V2TlO4 (Pnma)

The starting structure is that of NaMn2O4 (Pnma), with Mn replaced by V, and Na replaced by Tl.

Method
VASP relaxed the atoms and the lattice in PBE+U, with PBE PAW potentials (O, V_pv, Tl_d), a 520 eV cutoff, Gaussian smearing of 0.05 eV, U = 3.25 eV on V d and 3×8×2 k-points along the computed cell's own vectors. r2SCAN was run once at that geometry, with no U, from the same starting spins. The spins are collinear and spin–orbit coupling is left out, so no moment has an orbital part. An atom's moment is the part within a sphere round it, so the atoms' moments needn't add up to the cell's. In a test, such moments on V to Ni lay typically 0.2 to 0.4 μB from measured ordered moments. In a test, a search of spin orders like the one below ended with antiparallel spins for three in four known antiferromagnets, and with parallel ones for seven in eight ferromagnets.

Computing times, on virtual CPUs of a shared Intel Xeon server
Method | k-points | Work | Runs | Total CPU time
PBE+U (VASP) | 3×8×2 | 1 cell of 28 atoms, relaxed | 8 | 26 h
r2SCAN (VASP) | 3×8×2 | 1 cell of 28 atoms, fixed geometry | 1 | 2.2 h
A total includes any relaxation, mostly from another method's geometry, and further runs for band edges, spin states, other properties or references, whose cells and meshes can differ.

The PBE+U formation energy is against the pure elements, each relaxed by the same method but with no U on V. It includes the fitted corrections of Wang et al. (2021) that the Materials Project uses: −0.687 eV for each O and −1.700 eV for each V. In a test on known compounds, such values lay typically 0.05 eV per atom from measured enthalpies, and over 0.18 in one case of ten. It doesn't show whether the crystal is stable against other compounds.

Results
Property | Method and value
Net spin moment of the 28-atom cell | PBE+U gives 12.00 μB, r2SCAN gives 12.00 μB
Formation energy | PBE+U gives −2.068 eV/atom
Volume | PBE+U gives 14.21 Å³ per atom

In PBE+U the state given has parallel spins, and a gap at the computed k-points. Its spins started with sizes of 3 μB on V. The crystal was first relaxed from a start with parallel spins, and two other patterns of signs were then tried at that geometry. The first state is the one given. The nearest other had antiparallel spins that cancel, and lay 115 meV per atom of V above it. An order that wasn't tried may lie lower. The relaxation kept the symmetry of the atoms and their starting spins. Any distortions of under 0.02 Å were then averaged out.

Structure
The crystal is orthorhombic, Pnma (No. 62), with a = 9.588 Å, b = 3.060 Å, c = 13.560 Å. These and the sites are of the conventional cell, and the computed one has 28 atoms.

Element | Site | Position | Spin moment in PBE+U (μB) | Spin moment in r2SCAN (μB)
O | 4c | 0.2234, 3/4, 0.0971 | −0.05 | −0.07
O | 4c | 0.1035, 3/4, 0.4764 | −0.04 | −0.04
O | 4c | 0.4535, 1/4, 0.1681 | −0.02 | −0.03
O | 4c | 0.0478, 1/4, 0.9243 | −0.02 | −0.06
V | 4c | 0.0997, 1/4, 0.0625 | 1.89 | 1.87
V | 4c | 0.0721, 1/4, 0.5824 | 1.07 | 1.10
Tl | 4c | 0.2602, 1/4, 0.3142 | 0.00 | 0.00